Relaxed structures: CoIrPt4Al8

Biaxial strain was applied to CoIrPt4Al8 in the (010) plane. Positive strain is tensile. Indices refer to the conventional cell of the ordered crystal (C2/m). On the hexagonal axes of the simpler crystal in which Ir and Co aren't told apart, (010) is of the type {11-20}. The atoms and the rest of the lattice relaxed, so that the only stress is the imposed one.

CoIrPt4Al8 (C2/m), -0.8% biaxial strain in the (010) plane, relaxed in r2SCAN:
{"group": "C2/m", "cell": {"a": 13.747, "b": 4.223, "c": 7.208, "beta": 100.04}, "sites": [["Al", "4i", 0.0674, 0, 0.6853], ["Al", "4i", 0.0681, 0.5, 0.1942], ["Al", "4i", 0.191, 0.5, 0.5626], ["Al", "4i", 0.1932, 0, 0.0629], ["Co", "2d", 0, 0.5, 0.5], ["Ir", "2a", 0, 0, 0], ["Pt", "4i", 0.1229, 0.5, 0.8719], ["Pt", "4i", 0.123, 0, 0.376]]}

CoIrPt4Al8 (C2/m), -0.8% biaxial strain in the (010) plane, relaxed in PBEsol:
{"group": "C2/m", "cell": {"a": 13.713, "b": 4.221, "c": 7.2, "beta": 100.02}, "sites": [["Al", "4i", 0.0679, 0, 0.6852], ["Al", "4i", 0.0688, 0.5, 0.1947], ["Al", "4i", 0.191, 0.5, 0.5626], ["Al", "4i", 0.1934, 0, 0.0625], ["Co", "2d", 0, 0.5, 0.5], ["Ir", "2a", 0, 0, 0], ["Pt", "4i", 0.1223, 0.5, 0.8721], ["Pt", "4i", 0.1228, 0, 0.3753]]}

CoIrPt4Al8 (C2/m), -0.8% biaxial strain in the (010) plane, relaxed in HSE06:
{"group": "C2/m", "cell": {"a": 13.721, "b": 4.218, "c": 7.196, "beta": 100.06}, "sites": [["Al", "4i", 0.0687, 0, 0.6866], ["Al", "4i", 0.0692, 0.5, 0.1939], ["Al", "4i", 0.1917, 0.5, 0.5624], ["Al", "4i", 0.1936, 0, 0.0635], ["Co", "2d", 0, 0.5, 0.5], ["Ir", "2a", 0, 0, 0], ["Pt", "4i", 0.1213, 0, 0.3761], ["Pt", "4i", 0.1217, 0.5, 0.8709]]}

CoIrPt4Al8 (C2/m), -1.6% biaxial strain in the (010) plane, relaxed in r2SCAN:
{"group": "C2/m", "cell": {"a": 13.636, "b": 4.248, "c": 7.15, "beta": 100.04}, "sites": [["Al", "4i", 0.0682, 0, 0.6858], ["Al", "4i", 0.0689, 0.5, 0.1946], ["Al", "4i", 0.1909, 0.5, 0.5613], ["Al", "4i", 0.1933, 0, 0.0617], ["Co", "2d", 0, 0.5, 0.5], ["Ir", "2a", 0, 0, 0], ["Pt", "4i", 0.1226, 0.5, 0.8716], ["Pt", "4i", 0.123, 0, 0.3757]]}

CoIrPt4Al8 (C2/m), -1.6% biaxial strain in the (010) plane, relaxed in PBEsol:
{"group": "C2/m", "cell": {"a": 13.603, "b": 4.247, "c": 7.142, "beta": 100.02}, "sites": [["Al", "4i", 0.0687, 0, 0.6856], ["Al", "4i", 0.0697, 0.5, 0.1951], ["Al", "4i", 0.1908, 0.5, 0.5613], ["Al", "4i", 0.1935, 0, 0.0612], ["Co", "2d", 0, 0.5, 0.5], ["Ir", "2a", 0, 0, 0], ["Pt", "4i", 0.1219, 0.5, 0.8717], ["Pt", "4i", 0.1228, 0, 0.3748]]}

CoIrPt4Al8 (C2/m), -1.6% biaxial strain in the (010) plane, relaxed in HSE06:
{"group": "C2/m", "cell": {"a": 13.61, "b": 4.243, "c": 7.138, "beta": 100.06}, "sites": [["Al", "4i", 0.0695, 0, 0.6872], ["Al", "4i", 0.07, 0.5, 0.1945], ["Al", "4i", 0.1915, 0.5, 0.5613], ["Al", "4i", 0.1937, 0, 0.0625], ["Co", "2d", 0, 0.5, 0.5], ["Ir", "2a", 0, 0, 0], ["Pt", "4i", 0.1213, 0, 0.3758], ["Pt", "4i", 0.1213, 0.5, 0.8708]]}

CoIrPt4Al8 (C2/m), -2.4% biaxial strain in the (010) plane, relaxed in r2SCAN:
{"group": "C2/m", "cell": {"a": 13.525, "b": 4.273, "c": 7.092, "beta": 100.04}, "sites": [["Al", "4i", 0.069, 0, 0.6863], ["Al", "4i", 0.0698, 0.5, 0.1951], ["Al", "4i", 0.1907, 0.5, 0.56], ["Al", "4i", 0.1933, 0, 0.0605], ["Co", "2d", 0, 0.5, 0.5], ["Ir", "2a", 0, 0, 0], ["Pt", "4i", 0.1223, 0.5, 0.8714], ["Pt", "4i", 0.123, 0, 0.3754]]}

CoIrPt4Al8 (C2/m), -2.4% biaxial strain in the (010) plane, relaxed in PBEsol:
{"group": "C2/m", "cell": {"a": 13.492, "b": 4.273, "c": 7.084, "beta": 100.02}, "sites": [["Al", "4i", 0.0695, 0, 0.6861], ["Al", "4i", 0.0705, 0.5, 0.1956], ["Al", "4i", 0.1907, 0.5, 0.5599], ["Al", "4i", 0.1936, 0, 0.0599], ["Co", "2d", 0, 0.5, 0.5], ["Ir", "2a", 0, 0, 0], ["Pt", "4i", 0.1216, 0.5, 0.8713], ["Pt", "4i", 0.1228, 0, 0.3744]]}

CoIrPt4Al8 (C2/m), -2.4% biaxial strain in the (010) plane, relaxed in HSE06:
{"group": "C2/m", "cell": {"a": 13.5, "b": 4.268, "c": 7.08, "beta": 100.06}, "sites": [["Al", "4i", 0.0704, 0, 0.6879], ["Al", "4i", 0.0708, 0.5, 0.1951], ["Al", "4i", 0.1914, 0.5, 0.5602], ["Al", "4i", 0.1938, 0, 0.0614], ["Co", "2d", 0, 0.5, 0.5], ["Ir", "2a", 0, 0, 0], ["Pt", "4i", 0.121, 0.5, 0.8706], ["Pt", "4i", 0.1213, 0, 0.3756]]}

CoIrPt4Al8 (C2/m), -2.4% biaxial strain in the (010) plane, other dimensions held, relaxed in r2SCAN:
{"group": "C2/m", "cell": {"a": 13.525, "b": 4.198, "c": 7.092, "beta": 100.04}, "sites": [["Al", "4i", 0.0687, 0, 0.6858], ["Al", "4i", 0.0698, 0.5, 0.1951], ["Al", "4i", 0.1911, 0.5, 0.5617], ["Al", "4i", 0.1936, 0, 0.0618], ["Co", "2d", 0, 0.5, 0.5], ["Ir", "2a", 0, 0, 0], ["Pt", "4i", 0.1224, 0.5, 0.8716], ["Pt", "4i", 0.123, 0, 0.3756]]}

CoIrPt4Al8 (C2/m), -2.4% biaxial strain in the (010) plane, other dimensions held, relaxed in PBEsol:
{"group": "C2/m", "cell": {"a": 13.492, "b": 4.195, "c": 7.084, "beta": 100.02}, "sites": [["Al", "4i", 0.0693, 0, 0.6856], ["Al", "4i", 0.0706, 0.5, 0.1956], ["Al", "4i", 0.1911, 0.5, 0.5617], ["Al", "4i", 0.1939, 0, 0.0614], ["Co", "2d", 0, 0.5, 0.5], ["Ir", "2a", 0, 0, 0], ["Pt", "4i", 0.1218, 0.5, 0.8717], ["Pt", "4i", 0.1228, 0, 0.3749]]}

CoIrPt4Al8 (C2/m), -2.4% biaxial strain in the (010) plane, other dimensions held, relaxed in HSE06:
{"group": "C2/m", "cell": {"a": 13.5, "b": 4.193, "c": 7.08, "beta": 100.06}, "sites": [["Al", "4i", 0.07, 0, 0.6871], ["Al", "4i", 0.0708, 0.5, 0.195], ["Al", "4i", 0.1918, 0.5, 0.5616], ["Al", "4i", 0.194, 0, 0.0625], ["Co", "2d", 0, 0.5, 0.5], ["Ir", "2a", 0, 0, 0], ["Pt", "4i", 0.1213, 0.5, 0.8709], ["Pt", "4i", 0.1214, 0, 0.3757]]}
